Relaxed structures: Ag7Al3

In Ag7Al3, one Ag atom in 28 (site 3 of 7) was replaced by Cd or Au. All runs used one cell of 40 atoms, in which the atoms and the lattice relaxed.

Ag7Al3 (Pm), relaxed in r2SCAN:
{"group": "Pm", "cell": {"a": 4.043, "b": 4.052, "c": 10.349, "beta": 101.1}, "sites": [["Ag", "1a", 0.3972, 0, 0.7985], ["Ag", "1a", 0.6032, 0, 0.212], ["Ag", "1a", 0.8027, 0, 0.6078], ["Ag", "1a", 0.9975, 0, 0.0005], ["Ag", "1b", 0.1036, 0.5, 0.2129], ["Ag", "1b", 0.4993, 0.5, 0.0044], ["Ag", "1b", 0.7046, 0.5, 0.4158], ["Al", "1a", 0.1997, 0, 0.405], ["Al", "1b", 0.302, 0.5, 0.6072], ["Al", "1b", 0.902, 0.5, 0.8108]]}

Ag7Al3 (Pm), relaxed in PBEsol:
{"group": "Pm", "cell": {"a": 3.983, "b": 4.021, "c": 10.323, "beta": 100.91}, "sites": [["Ag", "1a", 0.398, 0, 0.7989], ["Ag", "1a", 0.6022, 0, 0.2107], ["Ag", "1a", 0.8034, 0, 0.6075], ["Ag", "1a", 0.9982, 0, 0.0016], ["Ag", "1b", 0.1031, 0.5, 0.2125], ["Ag", "1b", 0.4999, 0.5, 0.0052], ["Ag", "1b", 0.7035, 0.5, 0.4155], ["Al", "1a", 0.1969, 0, 0.4011], ["Al", "1b", 0.3018, 0.5, 0.607], ["Al", "1b", 0.9049, 0.5, 0.815]]}

Cd substituting for Ag (site 3 of 7) in Ag7Al3 (Pm), 1 in 28, relaxed in r2SCAN:
40
Lattice="8.0594 0 -0.0678 4.0297 -8.102 -0.0339 -2.1465 0 -10.2173" pbc="T T T"
Ag 7.918 -6.071 -10.254
Ag 5.902 -4.051 -10.273
Ag 3.885 -6.059 -10.248
Ag 1.872 -4.051 -10.239
Ag -0.145 -2.043 -10.214
Ag 3.888 -2.031 -10.22
Cd -0.115 0 -8.159
Ag 1.89 -6.076 -8.063
Ag 5.94 -6.076 -8.098
Ag 3.915 -4.059 -8.094
Ag 7.945 -4.043 -8.128
Ag 1.91 -2.026 -8.064
Ag 5.919 -2.026 -8.097
Ag 3.914 0 -8.099
Al 5.954 -4.052 -6.139
Al 1.924 -4.05 -6.105
Al 1.979 0 -6.051
Al 5.904 0 -6.088
Ag 3.939 -6.097 -6.013
Ag 7.969 -6.068 -6.038
Ag -0.09 -2.005 -5.979
Ag 3.939 -2.034 -6.004
Al 5.984 -6.067 -4.061
Al 10.017 -6.068 -4.1
Ag 3.973 -4.058 -4.055
Ag 8.003 -4.044 -4.089
Al 5.987 -2.034 -4.066
Al 1.954 -2.035 -4.027
Ag -0.055 0 -4.013
Ag 3.973 0 -4.034
Ag 1.98 -4.059 -2.083
Ag 6.009 -4.043 -2.117
Ag 1.977 0 -2.085
Ag 6.012 0 -2.122
Al 3.989 -6.07 -1.973
Al 8.027 -6.067 -2
Al 3.997 -2.035 -1.966
Al 8.019 -2.032 -2.007
Ag 4.036 0 -0.055
Ag 8.03 0 -0.086

Cd substituting for Ag (site 3 of 7) in Ag7Al3 (Pm), 1 in 28, relaxed in PBEsol:
40
Lattice="7.9818 0 -0.0674 3.9909 -8.0429 -0.0337 -2.1257 0 -10.1479" pbc="T T T"
Ag 3.848 -6.014 -10.172
Ag 7.842 -6.027 -10.176
Ag 1.855 -4.021 -10.16
Ag 5.846 -4.022 -10.193
Ag -0.143 -2.029 -10.138
Ag 3.851 -2.016 -10.143
Ag 3.877 -4.031 -8.051
Ag 7.868 -4.012 -8.085
Cd -0.115 0 -8.113
Ag 3.876 0 -8.056
Ag 1.871 -6.034 -8.012
Ag 5.881 -6.034 -8.047
Ag 1.89 -2.008 -8.013
Ag 5.862 -2.009 -8.046
Al 1.903 -4.02 -6.103
Al 5.894 -4.023 -6.137
Al 5.838 0 -6.081
Ag 3.9 -6.054 -5.976
Ag 7.891 -6.021 -6
Ag 3.9 -2.022 -5.967
Al 1.964 0 -6.044
Ag -0.091 -1.988 -5.942
Al 9.922 -6.024 -4.074
Ag 7.928 -4.014 -4.061
Al 5.927 -6.022 -4.035
Ag 3.937 -4.029 -4.027
Al 1.936 -2.021 -4.001
Al 5.931 -2.019 -4.041
Ag -0.052 0 -3.985
Ag 3.935 0 -4.01
Ag 1.962 -4.03 -2.065
Ag 5.953 -4.013 -2.099
Ag 1.96 0 -2.065
Ag 5.954 0 -2.104
Al 7.942 -2.018 -1.956
Al 3.951 -6.025 -1.922
Al 7.952 -6.023 -1.949
Al 3.961 -2.02 -1.915
Ag 7.953 0 -0.077
Ag 3.998 0 -0.045

Au substituting for Ag (site 3 of 7) in Ag7Al3 (Pm), 1 in 28, relaxed in r2SCAN:
40
Lattice="8.0815 0 -0.0757 4.0407 -8.1254 -0.0378 -2.1417 0 -10.1142" pbc="T T T"
Ag 7.948 -6.099 -10.167
Ag 5.933 0 -10.173
Ag 3.909 -6.101 -10.121
Ag -0.131 -2.025 -10.083
Ag 3.908 -2.027 -10.13
Ag 1.884 0 -10.138
Ag 7.975 -4.08 -8.069
Ag 1.917 -6.079 -8.001
Ag 5.951 -6.08 -8.038
Ag 3.934 -4.045 -8.031
Ag 1.91 -2.046 -8
Ag 5.958 -2.047 -8.039
Ag 3.935 0 -8.024
Au -0.106 0 -7.914
Al 5.978 -4.062 -6.082
Al 1.895 0 -6.082
Al 6.02 0 -6.12
Ag 7.998 -6.114 -6.004
Al 1.937 -4.064 -6.045
Ag 3.957 -2.011 -5.966
Ag 3.958 -6.045 -5.938
Ag -0.083 -2.081 -5.9
Al 10.048 -6.103 -4.076
Al 6.006 -6.102 -4.042
Ag 8.028 -4.091 -4.043
Ag 3.988 -4.034 -4.005
Al 1.965 -2.023 -4.004
Al 6.007 -2.023 -4.038
Ag -0.057 0 -3.988
Ag 3.99 0 -4.012
Ag 1.987 -4.061 -2.058
Ag 6.028 -4.065 -2.095
Ag 1.982 0 -2.063
Ag 6.032 0 -2.092
Al 4.006 -6.098 -1.953
Al 8.042 -6.103 -1.993
Al 4.002 -2.023 -1.955
Al 8.047 -2.028 -1.991
Ag 8.07 -4.063 -0.077
Ag 4.03 -4.063 -0.039

Au substituting for Ag (site 3 of 7) in Ag7Al3 (Pm), 1 in 28, relaxed in PBEsol:
40
Lattice="7.8738 0 -0.0679 3.9369 -8.0939 -0.034 -2.097 0 -10.1837" pbc="T T T"
Ag 3.799 -6.075 -10.179
Ag 7.733 -6.074 -10.218
Ag 1.83 -4.047 -10.206
Ag 5.766 -4.046 -10.24
Ag 3.796 -2.02 -10.184
Ag 1.825 0 -10.196
Ag 5.77 0 -10.225
Ag -0.138 -2.019 -10.145
Ag 1.858 -6.058 -8.054
Ag 5.79 -6.058 -8.088
Ag 7.761 -4.061 -8.124
Ag 3.824 -4.033 -8.09
Ag 1.853 -2.036 -8.054
Ag 5.795 -2.036 -8.088
Ag 3.824 0 -8.085
Au -0.112 0 -7.994
Al 5.815 -4.046 -6.163
Al 1.844 0 -6.155
Al 5.848 0 -6.188
Al 1.878 -4.048 -6.129
Ag 7.784 -6.09 -6.033
Ag 3.847 -6.03 -5.977
Ag 3.847 -2.004 -5.999
Ag -0.09 -2.064 -5.943
Al 5.847 -6.077 -4.062
Al 9.786 -6.076 -4.093
Ag 7.821 -4.071 -4.076
Al 5.85 -2.018 -4.059
Ag 3.884 -4.023 -4.042
Al 1.91 -2.017 -4.028
Ag -0.057 0 -4.025
Ag 3.886 0 -4.042
Ag 1.936 -4.047 -2.069
Ag 5.873 -4.046 -2.103
Ag 1.929 0 -2.073
Ag 5.878 0 -2.099
Al 3.905 -6.073 -1.911
Al 7.837 -6.075 -1.949
Al 3.9 -2.019 -1.915
Al 7.842 -2.021 -1.945
